Trigonal GeGaAsTe from first principles

GeGaAsTe was derived from GeGaAsS (P3m1) by replacing S by Te.

The geometry is from r2SCAN+D3(BJ) (VASP, 500 eV cutoff) under symmetry constraints. Single-point runs followed with the hybrid HSE06+D3(BJ) (VASP).

Computing times, on virtual CPUs of a shared Intel Xeon server
Method | k-points | One run
r2SCAN+D3(BJ) (VASP) | 9×9×4 | 99 s on 1 CPU
r2SCAN+rVV10 (VASP) | 9×9×4 | 3.8 min on 1 CPU
TM (VASP) | 9×9×4 | 2.3 min on 1 CPU
r2SCANh (VASP) | 5×5×2 | 4 min on 1 CPU
HSE06+D3(BJ) (VASP) | 4×4×2 | 3.6 min on 1 CPU
RPA@r2SCAN (VASP) | n/a | 82 min on 16 CPUs
One run is the wall time to compute the 4-atom cell from scratch, at fixed geometry with those k-points, plus any analysis of its bands, orbitals and charges, which differs between methods. Semilocal runs correct the energies, forces and stresses of HSE06+D3(BJ) (VASP) for a coarse k-mesh, and a single run's time leaves them out. The RPA's time for a cell covers about twenty starts of its program, on the primitive cell and several k-meshes, which count as one run.

Spin-orbit coupling is left out of the gap, though the crystal holds Te. A mobility here is the drift mobility that phonons alone allow, with no impurities, defects or alloy disorder; a Hall mobility can be 0.6 to 2 times that. It is from the Boltzmann equation at the r2SCAN+D3(BJ) geometry, with bands fitted to a separate HSE06 run and spin–orbit coupling added. The phonons and couplings are PBEsol's, as the program for them takes no meta-GGA. The phonons are adjusted to match the speeds of sound and zone-centre vibrations of r2SCAN+D3(BJ) (VASP), and PBEsol's permittivity is lowered by a rule tuned to measured ones. In tests with r2SCAN the mobility was 0.7 to 1.2 times the highest measured one for the purest crystals (Si, Ge, GaAs and InP). Across 33 crystals this ratio was typically 1.3, as it was with PBEsol, and between 0.8 and 5 in four cases out of five. A change of under about 10% can be numerical. For electrons, two kinds of valley lie so close in energy that HSE06's usual error could change the mobility greatly. The HSE06+D3(BJ) k-mesh is coarse, which can put its gap about 0.05 eV off. A review of the runs doubts the band gap from r2SCANh (VASP), as the step to a band edge, which was taken from another method's bands, may not hold here.

Method | Band gap (eV) | Formation energy (eV/atom) | Volume per atom (Å³) | Electron mobility at 300 K (mean over directions), in cm²/(V s)
r2SCAN+D3(BJ) | 0.21 | −0.185 | 26.77 | 2432
HSE06+D3(BJ) | 0.42 | n/a | n/a | n/a

The machine-learned potential PET-OMAD-S+D3(BJ) disagrees on the volume per atom, giving 24.35 Å³.

At 0 K, r2SCAN+D3(BJ) finds no imaginary vibration at the zone centre. The RPA's numerical error is about 5 meV per atom in a crystal with a clear gap and 15 in one without, or at times three times that, so it doesn't resolve smaller differences. In RPA@r2SCAN (VASP), at the r2SCAN+D3(BJ) geometry, this crystal's formation energy from the elements is −0.196 eV/atom.

The crystal is trigonal (P3m1). Its primitive cell in POSCAR format:
GeGaAsTe
1.0
3.9308 0 0
-1.9654 3.4042 0
0 0 8.0023
Te Ga Ge As
1 1 1 1
Direct
0.6667 0.3333 0.8421
0 0 0.005
0 0 0.3076
0.3333 0.6667 0.4412